Computed properties of CoCu3Ti3Al (C222)

CoCu3Ti3Al was derived from CoAg3Al4 (C222; itself made from Al by substitution) by replacing 75% of the Al by Ti in an ordered pattern, then replacing Ag by Cu.

The geometry is from PBEsol (VASP, 500 eV cutoff) under symmetry constraints.

Computing times, on virtual CPUs of a shared Intel Xeon server
Method | k-points | One run
PBEsol (VASP) | 8×8×7 | not given
PBEsol+DMFT (w2dynamics) | 8×8×6 | 12 min on 16 CPUs
One run is the wall time to compute the 8-atom cell from scratch, at fixed geometry with those k-points, plus any analysis of its bands, orbitals and charges, which differs between methods. DMFT's k-points and times are for primitive cells, which can have fewer atoms, and one run covers its bands and all the iterations of its loop.

The density of states is a broadened average over interpolated bands, and can be 20% or more from the value at the Fermi level itself. The spins were started parallel, and another order may lie lower. A review of the runs doubts the density of states from PBEsol (VASP), as the average over energy may be far from the value at the Fermi level itself, and can even change the other way.

data_CoCu3Ti3Al
_symmetry_space_group_name_H-M 'C222'
_symmetry_Int_Tables_number 21
_cell_length_a 5.342
_cell_length_b 7.486
_cell_length_c 5.356
_cell_angle_alpha 90
_cell_angle_beta 90
_cell_angle_gamma 90
loop_
_atom_site_label
_atom_site_fract_x
_atom_site_fract_y
_atom_site_fract_z
Ti1 0.25 0.25 0.7025
Ti2 0 0.5 0
Al1 0 0 0
Co1 0 0 0.5
Cu1 0.25 0.25 0.2281
Cu2 0 0.5 0.5

Property | PBEsol
Formation energy (eV/atom) | −0.107
Spin moment per atom (μB) | 0.18
Volume per atom (Å³) | 13.39
Density of states at E_F (states/eV per atom) | 0.94

It has no band gap in PBEsol, and the states at the Fermi level are mainly Ti d. The force field EAM disagrees on the volume per atom, giving 14.55 Å³. OFR2 in the program VASP has no result, as it failed a test of convergence. The machine-learned potential MACE-MPA-0 has no result, as it relaxes the crystal to another structure. Dynamical mean-field theory (PBEsol+DMFT in w2dynamics; U = 7.3 eV and J = 0.88 eV on Co d; U = 3.7 eV and J = 0.57 eV on Ti d) describes the paramagnet at 600 K. Such results depend on U and J. The paramagnet is a Fermi liquid. It has a mass enhancement of 1.3 and no large unscreened d moment.